Trigonal Nb2VCN2 from first principles

This crystal was built from Ti2VCN2 (P-3m1; itself made from TiN by substitution) by replacing Ti by Nb.

How was it computed?
VASP relaxed the cell in PBE, with PBE PAW potentials (C, N, V_sv, Nb_sv), a 520 eV cutoff, Gaussian smearing of 0.1 eV. That geometry also served for SCAN (VASP). A copy was also relaxed with the machine-learned potential SevenNet-0.

Computing times, on virtual CPUs of a shared server
Method | k-points | One run
PBE (VASP) | 15×15×5 | 3.9 min on 2 CPUs
SCAN (VASP) | 15×15×5 | 15 min on 2 CPUs
SevenNet-0 | n/a | under 1 s on 1 CPU
One run is the wall time to compute the 6-atom cell from scratch, at fixed geometry with those k-points, plus any analysis of its bands, orbitals and charges, which differs between methods.

The formation energy's elemental references include diamond-cubic C. The plasma energy is the unscreened one, from the bands' slopes on the Fermi surface, which was sampled on a fine grid of its own, and not on the k-mesh. It is not the plasmon's energy, which is shifted by transitions between bands. Among metals that have been measured, Drude fits to optical data mostly come within 10% of such values for simple and noble metals. They are up to about 40% lower for transition metals and their compounds, and lower still for strongly correlated ones. The mean over directions is a root mean square. The spins were started parallel, and another order may lie lower.

Where are the atoms?
Trigonal, P-3m1 (No. 164), with a = 3.085 Å, c = 7.519 Å
C 1b (0, 0, 1/2)
N 2d (1/3, 2/3, 0.152)
Nb 2d (2/3, 1/3, 0.331)
V 1a (0, 0, 0)

What does the calculation predict?
Method | Formation energy (eV/atom) | Spin moment per atom (μB) | Volume per atom (Å³) | Drude plasma energy (mean over directions), in eV
PBE | −0.852 | 0.13 | 10.33 | 6.30
SevenNet-0 | −0.797 | n/a | 10.51 | n/a
SCAN | n/a | 0.32 | n/a | n/a

It has no band gap in PBE, and the states at the Fermi level are mainly V d and Nb d.

What is known of its stability?
At 0 K, SevenNet-0 finds it unstable, with imaginary vibration in a supercell of 24 atoms (down to 66i cm⁻¹).